Crystal record: LaFeSn2 (Cmcm)

The starting structure is that of LaRhSn2 (Cmcm), with Rh replaced by Fe.

VASP relaxed the atoms and the lattice in PBE, with PBE PAW potentials (Fe_pv, Sn_d, La), a 520 eV cutoff, Gaussian smearing of 0.1 eV and 6×6×3 k-points along the computed cell's own vectors. The spins are collinear and spin–orbit coupling is left out, so no moment has an orbital part. An atom's moment is the part within a sphere round it, so the atoms' moments needn't add up to the cell's. In a test, such moments on V to Ni lay typically 0.2 to 0.4 μB from measured ordered moments. In a test, a search of spin orders like the one below ended with antiparallel spins for three in four known antiferromagnets, and with parallel ones for seven in eight ferromagnets.

Computing times, on virtual CPUs of a shared server
Method | k-points | Work | Runs | Total CPU time
PBE (VASP) | 6×6×3 | 1 cell of 16 atoms, relaxed | 8 | 17 h
A total includes any relaxation, mostly from another method's geometry, and further runs for band edges, spin states, other properties or references, whose cells and meshes can differ.

The PBE formation energy is against the pure elements, each relaxed by the same method, and has no fitted corrections. In a test on known compounds, such values lay typically 0.05 eV per atom from measured enthalpies, and over 0.18 in one case of ten. It doesn't show whether the crystal is stable against other compounds.

The crystal is orthorhombic (Cmcm). Its 16-atom cell in fractional coordinates:
a, b, c = 9.055, 9.055, 9.683 Å; α, β, γ = 90°, 90°, 150.64°
Fe 0.6426 0.3574 0.004
Fe 0.3574 0.6426 0.504
Fe 0.6426 0.3574 0.496
Fe 0.3574 0.6426 0.996
Sn 0.4113 0.5887 0.25
Sn 0.4225 0.5775 0.75
Sn 0.5887 0.4113 0.75
Sn 0.5775 0.4225 0.25
Sn 0.1953 0.8047 0.914
Sn 0.8047 0.1953 0.086
Sn 0.8047 0.1953 0.414
Sn 0.1953 0.8047 0.586
La 0 0 0
La 0 0 0.5
La 0.7911 0.2089 0.75
La 0.2089 0.7911 0.25

Spin moments in μB, in the same order of atoms:
PBE: 2.07 −2.07 −2.07 2.07 0.00 0.00 0.00 0.00 −0.04 −0.04 0.04 0.04 −0.11 0.11 0.00 0.00

Net spin moment of the 16-atom cell: PBE gives 0.00 μB
Formation energy: PBE gives −0.353 eV/atom
Volume: PBE gives 24.32 Å³ per atom

In PBE the state given has antiparallel spins that cancel, and no gap or one of under 0.1 eV. Its spins started with sizes of 3 μB on Fe. The crystal was first relaxed from a start with parallel spins, and two other patterns of signs were then tried at that geometry. The lower lay 16 meV per atom of Fe below the first state, so it was relaxed in its turn and is the one given. The first had parallel spins, with a net moment of 6.92 μB for this cell. An order that wasn't tried may lie lower. The relaxation kept the symmetry of the atoms and their starting spins. Any distortions of under 0.02 Å were then averaged out.